Crystal record: Co3Ni3N2 (P312)

Co3Ni3N2 was derived from Ni3N (P6322) by making a 2 + 2 superlattice of Ni and Co (0001) planes.

PBEsol: plane-wave DFT (VASP), gave the structure
MACE-MPA-0: machine-learned potential, relaxed for itself

Computing times, on virtual CPUs of a shared server
Method | k-points | One run
PBEsol (VASP) | 9×9×4 | 4.3 min on 16 CPUs
MACE-MPA-0 | n/a | under 1 s on 1 CPU
One run is the wall time to compute the 16-atom cell from scratch, at fixed geometry with those k-points, plus any analysis of its bands, orbitals and charges, which differs between methods.

The density of states is a broadened average over interpolated bands, and can be 20% or more from the value at the Fermi level itself. The spins were started parallel, and another order may lie lower.

The crystal is trigonal (P312). Its primitive cell in POSCAR format:
Co3Ni3N2
1.0
4.4905 0 0
-2.2453 3.8889 0
0 0 8.5661
N Co Ni
4 6 6
Direct
0.3333 0.6667 0.375
0.3333 0.6667 0.875
0.6667 0.3333 0.1306
0.6667 0.3333 0.6194
0.3261 0.0016 0.2515
0.6754 0.0016 0.4985
0.9984 0.6739 0.4985
0.6754 0.6739 0.2515
0.9984 0.3246 0.2515
0.3261 0.3246 0.4985
0.3272 0.9996 0.7494
0.6724 0.9996 0.0006
0.0004 0.6728 0.0006
0.6724 0.6728 0.7494
0.0004 0.3276 0.7494
0.3272 0.3276 0.0006

At 0 K, MACE-MPA-0 finds no imaginary vibration in a supercell of 64 atoms.

Property | Method and value
Formation energy (eV/atom) | PBEsol gives −0.057, MACE-MPA-0 gives 0.010
Spin moment per atom (μB) | PBEsol gives 0.28
Volume per atom (Å³) | PBEsol gives 9.35, MACE-MPA-0 gives 9.52
Bulk modulus (GPa) | MACE-MPA-0 gives 190
Density of states within 0.4 eV of E_F (states/eV per atom) | PBEsol gives 0.99

It has no band gap in PBEsol, and the states at the Fermi level are mainly Co d and Ni d.